Relaxed structures: Ge9C

Biaxial strain was applied to Ge9C in the (010) plane. Positive strain is tensile. The atoms and the rest of the lattice relaxed, so that the only stress is the imposed one.

Ge9C (Cm), -1.5% biaxial strain in the (010) plane, relaxed in PBEsol (GPAW):
{"group": "Cm", "cell": {"a": 12.58, "b": 3.897, "c": 9.33, "beta": 119.41}, "sites": [["C", "2a", 0.202, 0, 0.7997], ["Ge", "2a", 0.0298, 0, 0.7555], ["Ge", "2a", 0.0927, 0.5, 0.1556], ["Ge", "2a", 0.1056, 0.5, 0.4226], ["Ge", "2a", 0.2068, 0, 0.5893], ["Ge", "2a", 0.2771, 0.5, 0.9079], ["Ge", "2a", 0.2916, 0.5, 0.1779], ["Ge", "2a", 0.3918, 0, 0.3409], ["Ge", "2a", 0.4087, 0, 0.6107], ["Ge", "2a", 0.4939, 0.5, 0.9898]]}

Ge9C (Cm), +1.5% biaxial strain in the (010) plane, relaxed in PBEsol (GPAW):
{"group": "Cm", "cell": {"a": 12.963, "b": 3.837, "c": 9.614, "beta": 119.41}, "sites": [["C", "2a", 0.2002, 0, 0.7969], ["Ge", "2a", 0.0305, 0, 0.7566], ["Ge", "2a", 0.0951, 0.5, 0.1571], ["Ge", "2a", 0.1037, 0.5, 0.4196], ["Ge", "2a", 0.2065, 0, 0.59], ["Ge", "2a", 0.2785, 0.5, 0.9104], ["Ge", "2a", 0.2909, 0.5, 0.178], ["Ge", "2a", 0.3938, 0, 0.3442], ["Ge", "2a", 0.407, 0, 0.609], ["Ge", "2a", 0.4937, 0.5, 0.9881]]}

Ge9C (Cm), +3% biaxial strain in the (010) plane, relaxed in PBEsol (GPAW):
{"group": "Cm", "cell": {"a": 13.155, "b": 3.811, "c": 9.756, "beta": 119.41}, "sites": [["C", "2a", 0.1995, 0, 0.7957], ["Ge", "2a", 0.0309, 0, 0.7571], ["Ge", "2a", 0.0961, 0.5, 0.1578], ["Ge", "2a", 0.1029, 0.5, 0.4184], ["Ge", "2a", 0.2064, 0, 0.5904], ["Ge", "2a", 0.2789, 0.5, 0.9112], ["Ge", "2a", 0.2906, 0.5, 0.1781], ["Ge", "2a", 0.3946, 0, 0.3455], ["Ge", "2a", 0.4064, 0, 0.6083], ["Ge", "2a", 0.4937, 0.5, 0.9874]]}

Ge9C (Cm), +3% biaxial strain in the (010) plane, other dimensions held, relaxed in PBEsol (GPAW):
{"group": "Cm", "cell": {"a": 13.155, "b": 3.864, "c": 9.756, "beta": 119.41}, "sites": [["C", "2a", 0.1993, 0, 0.7955], ["Ge", "2a", 0.0306, 0, 0.7565], ["Ge", "2a", 0.0956, 0.5, 0.1571], ["Ge", "2a", 0.1033, 0.5, 0.419], ["Ge", "2a", 0.2061, 0, 0.59], ["Ge", "2a", 0.2787, 0.5, 0.911], ["Ge", "2a", 0.291, 0.5, 0.1789], ["Ge", "2a", 0.3943, 0, 0.3449], ["Ge", "2a", 0.407, 0, 0.609], ["Ge", "2a", 0.4941, 0.5, 0.9881]]}
